Relaxed structures: CdZn3S3Se

Shear strain was applied to CdZn3S3Se between [0001] and [11-20]. The strain is the decrease of the right angle between them, in hundredths of a radian. Indices refer to the conventional cell of the ordered crystal (R3m). Only the atoms relaxed in the strained cells.

CdZn3S3Se (R3m), relaxed in HSE06 (our DFT code):
{"group": "R3m", "cell": {"a": 3.957, "c": 39.097}, "sites": [["Cd", "3a", 0, 0, 0.9982], ["S", "3a", 0, 0, 0.3572], ["S", "3a", 0, 0, 0.5211], ["S", "3a", 0, 0, 0.9332], ["Se", "3a", 0, 0, 0.1061], ["Zn", "3a", 0, 0, 0.1692], ["Zn", "3a", 0, 0, 0.4171], ["Zn", "3a", 0, 0, 0.5812]]}

CdZn3S3Se (R3m), relaxed in vdW-DF-cx (SIESTA):
{"group": "R3m", "cell": {"a": 3.953, "c": 39.136}, "sites": [["Cd", "3a", 0, 0, 0.9978], ["S", "3a", 0, 0, 0.357], ["S", "3a", 0, 0, 0.5213], ["S", "3a", 0, 0, 0.9332], ["Se", "3a", 0, 0, 0.1063], ["Zn", "3a", 0, 0, 0.1697], ["Zn", "3a", 0, 0, 0.4167], ["Zn", "3a", 0, 0, 0.5814]]}

CdZn3S3Se (R3m), +1.5% shear strain between [0001] and [11-20], relaxed in HSE06 (our DFT code):
8
Lattice="-0.0148 -1.9785 3.4268 -0.0148 -1.9785 -3.4268 13.0471 2.0764 -1.1423" pbc="T T T"
S 7.341 0.051 -2.285
Zn 9.69 0.065 -2.285
S 10.407 -1.915 -1.142
Cd 12.946 -1.867 -1.142
Se 4.146 0.03 0
Zn 6.615 0.053 0
S 0.92 -1.97 1.143
Zn 3.258 -1.945 1.142

CdZn3S3Se (R3m), +1.5% shear strain between [0001] and [11-20], relaxed in PBEsol (our DFT code):
8
Lattice="-0.0146 -1.9529 3.3825 -0.0146 -1.9529 -3.3825 12.9099 2.0496 -1.1275" pbc="T T T"
S 7.264 0.051 -2.255
Zn 9.586 0.064 -2.255
S 10.288 -1.892 -1.127
Cd 12.796 -1.842 -1.127
Se 4.111 0.03 0
Zn 6.552 0.053 0
S 0.92 -1.945 1.128
Zn 3.225 -1.919 1.127

CdZn3S3Se (R3m), +1.5% shear strain between [0001] and [11-20], relaxed in r2SCAN (our DFT code):
8
Lattice="-0.0148 -1.9661 3.4055 -0.0148 -1.9661 -3.4055 13.0037 2.0635 -1.1352" pbc="T T T"
S 7.315 0.05 -2.27
Zn 9.649 0.061 -2.271
S 10.359 -1.907 -1.135
Cd 12.892 -1.851 -1.134
Se 4.141 0.031 0
Zn 6.594 0.052 0
S 0.935 -1.955 1.136
Zn 3.255 -1.931 1.135

CdZn3S3Se (R3m), +1.5% shear strain between [0001] and [11-20], relaxed in vdW-DF-cx (SIESTA):
8
Lattice="-0.0148 -1.9765 3.4234 -0.0148 -1.9765 -3.4234 13.0605 2.0744 -1.1411" pbc="T T T"
S 7.354 0.054 -2.281
Zn 9.707 0.064 -2.282
S 10.414 -1.915 -1.141
Cd 12.943 -1.861 -1.143
Se 4.161 0.025 -0.001
Zn 6.642 0.057 0.002
S 0.912 -1.966 1.14
Zn 3.248 -1.948 1.14

CdZn3S3Se (R3m), +3% shear strain between [0001] and [11-20], relaxed in HSE06 (our DFT code):
8
Lattice="-0.0296 -1.9785 3.4268 -0.0296 -1.9785 -3.4268 13.0619 2.1744 -1.1423" pbc="T T T"
S 7.341 0.103 -2.285
Zn 9.691 0.13 -2.285
S 10.393 -1.851 -1.142
Cd 12.931 -1.755 -1.14
Se 4.146 0.06 -0.001
Zn 6.615 0.106 -0.001
S 0.905 -1.962 1.144
Zn 3.243 -1.912 1.141

CdZn3S3Se (R3m), +3% shear strain between [0001] and [11-20], relaxed in PBEsol (our DFT code):
8
Lattice="-0.0293 -1.9529 3.3825 -0.0293 -1.9529 -3.3825 12.9245 2.1463 -1.1275" pbc="T T T"
S 7.264 0.101 -2.256
Zn 9.586 0.127 -2.255
S 10.273 -1.83 -1.127
Cd 12.782 -1.731 -1.125
Se 4.111 0.06 -0.002
Zn 6.552 0.106 -0.001
S 0.905 -1.937 1.13
Zn 3.21 -1.885 1.126

CdZn3S3Se (R3m), +3% shear strain between [0001] and [11-20], relaxed in r2SCAN (our DFT code):
8
Lattice="-0.0295 -1.9661 3.4055 -0.0295 -1.9661 -3.4055 13.0185 2.1609 -1.1352" pbc="T T T"
S 7.315 0.1 -2.271
Zn 9.649 0.122 -2.271
S 10.345 -1.848 -1.136
Cd 12.877 -1.736 -1.132
Se 4.141 0.062 -0.001
Zn 6.594 0.104 -0.001
S 0.92 -1.944 1.138
Zn 3.24 -1.896 1.134

CdZn3S3Se (R3m), +3% shear strain between [0001] and [11-20], relaxed in vdW-DF-cx (SIESTA):
8
Lattice="-0.0296 -1.9765 3.4234 -0.0296 -1.9765 -3.4234 13.0753 2.1723 -1.1411" pbc="T T T"
S 7.354 0.103 -2.279
Zn 9.706 0.128 -2.284
S 10.399 -1.855 -1.142
Cd 12.928 -1.751 -1.143
Se 4.162 0.06 -0.001
Zn 6.644 0.109 0.004
S 0.897 -1.96 1.14
Zn 3.233 -1.908 1.14

CdZn3S3Se (R3m), +4.5% shear strain between [0001] and [11-20], relaxed in HSE06 (our DFT code):
8
Lattice="-0.0444 -1.9785 3.4268 -0.0444 -1.9785 -3.4268 13.0767 2.2724 -1.1423" pbc="T T T"
S 7.341 0.155 -2.286
Zn 9.691 0.195 -2.286
S 10.379 -1.788 -1.142
Cd 12.916 -1.643 -1.138
Se 4.146 0.09 -0.003
Zn 6.615 0.16 -0.002
S 0.89 -1.954 1.147
Zn 3.228 -1.879 1.14

CdZn3S3Se (R3m), +4.5% shear strain between [0001] and [11-20], relaxed in PBEsol (our DFT code):
8
Lattice="-0.0439 -1.9529 3.3825 -0.0439 -1.9529 -3.3825 12.9392 2.243 -1.1275" pbc="T T T"
S 7.264 0.152 -2.256
Zn 9.586 0.191 -2.256
S 10.259 -1.769 -1.127
Cd 12.767 -1.62 -1.123
Se 4.11 0.09 -0.003
Zn 6.552 0.159 -0.002
S 0.891 -1.929 1.132
Zn 3.195 -1.851 1.125

CdZn3S3Se (R3m), +4.5% shear strain between [0001] and [11-20], relaxed in r2SCAN (our DFT code):
8
Lattice="-0.0443 -1.9661 3.4055 -0.0443 -1.9661 -3.4055 13.0332 2.2583 -1.1352" pbc="T T T"
S 7.315 0.15 -2.272
Zn 9.649 0.183 -2.273
S 10.331 -1.789 -1.136
Cd 12.862 -1.622 -1.129
Se 4.141 0.093 -0.003
Zn 6.594 0.156 -0.002
S 0.905 -1.934 1.141
Zn 3.224 -1.861 1.133

CdZn3S3Se (R3m), +4.5% shear strain between [0001] and [11-20], relaxed in vdW-DF-cx (SIESTA):
8
Lattice="-0.0445 -1.9765 3.4234 -0.0445 -1.9765 -3.4234 13.0901 2.2701 -1.1411" pbc="T T T"
S 7.354 0.161 -2.282
Zn 9.707 0.187 -2.285
S 10.386 -1.797 -1.142
Cd 12.914 -1.637 -1.136
Se 4.161 0.085 -0.004
Zn 6.643 0.171 0.001
S 0.881 -1.951 1.146
Zn 3.216 -1.879 1.137
